Relaxed structures: TiSiC2

In TiSiC2, one Ti atom in 8 was replaced by Sc, Nb or Hf. All runs used one cell of 32 atoms, in which the atoms and the lattice relaxed.

Sc substituting for Ti in TiSiC2 (P63mc), 1 in 8, spin-polarized, relaxed in PBEsol (VASP):
{"group": "P3m1", "cell": {"a": 6.451, "c": 10.398}, "sites": [["C", "1a", 0, 0, 0.4706], ["C", "1a", 0, 0, 0.9899], ["C", "1b", "1/3", "2/3", 0.761], ["C", "1c", "2/3", "1/3", 0.2572], ["C", "3d", 0.0002, 0.5001, 0.4883], ["C", "3d", 0.0003, 0.5001, 0.9918], ["C", "3d", 0.1682, 0.3365, 0.254], ["C", "3d", 0.347, 0.1735, 0.7616], ["Sc", "1a", 0, 0, 0.6859], ["Si", "1b", "1/3", "2/3", 0.9412], ["Si", "1c", "2/3", "1/3", 0.4377], ["Si", "3d", 0.1681, 0.3362, 0.4343], ["Si", "3d", 0.3344, 0.1672, 0.9404], ["Ti", "1a", 0, 0, 0.1964], ["Ti", "3d", 0.5005, 0.001, 0.1923], ["Ti", "3d", 0.5008, 0.0015, 0.6933]]}

Nb substituting for Ti in TiSiC2 (P63mc), 1 in 8, spin-polarized, relaxed in PBEsol (VASP):
{"group": "P3m1", "cell": {"a": 6.435, "c": 10.393}, "sites": [["C", "1a", 0, 0, 0.4862], ["C", "1a", 0, 0, 0.9886], ["C", "1b", "1/3", "2/3", 0.7567], ["C", "1c", "2/3", "1/3", 0.2563], ["C", "3d", 0.0004, 0.5002, 0.9894], ["C", "3d", 0.1666, 0.3333, 0.2557], ["C", "3d", 0.3354, 0.1677, 0.7584], ["C", "3d", 0.5001, 0.0002, 0.4884], ["Nb", "1a", 0, 0, 0.6907], ["Si", "1b", "1/3", "2/3", 0.9384], ["Si", "1c", "2/3", "1/3", 0.4373], ["Si", "3d", 0.1678, 0.3356, 0.4366], ["Si", "3d", 0.3343, 0.1671, 0.9408], ["Ti", "1a", 0, 0, 0.1924], ["Ti", "3d", 0.0018, 0.5009, 0.6918], ["Ti", "3d", 0.5001, 0.0001, 0.1929]]}

Hf substituting for Ti in TiSiC2 (P63mc), 1 in 8, relaxed in PBEsol (VASP):
{"group": "P3m1", "cell": {"a": 6.47, "c": 10.352}, "sites": [["C", "1a", 0, 0, 0.4788], ["C", "1a", 0, 0, 0.9884], ["C", "1b", "1/3", "2/3", 0.7578], ["C", "1c", "2/3", "1/3", 0.2557], ["C", "3d", 0.0006, 0.5003, 0.9914], ["C", "3d", 0.1673, 0.3345, 0.2538], ["C", "3d", 0.3462, 0.1731, 0.7599], ["C", "3d", 0.5, 0, 0.4882], ["Hf", "1a", 0, 0, 0.6902], ["Si", "1b", "1/3", "2/3", 0.9398], ["Si", "1c", "2/3", "1/3", 0.4371], ["Si", "3d", 0.1677, 0.3355, 0.4346], ["Si", "3d", 0.3355, 0.1677, 0.9406], ["Ti", "1a", 0, 0, 0.1941], ["Ti", "3d", 0.5001, 0.0001, 0.6935], ["Ti", "3d", 0.5002, 0.0004, 0.1934]]}
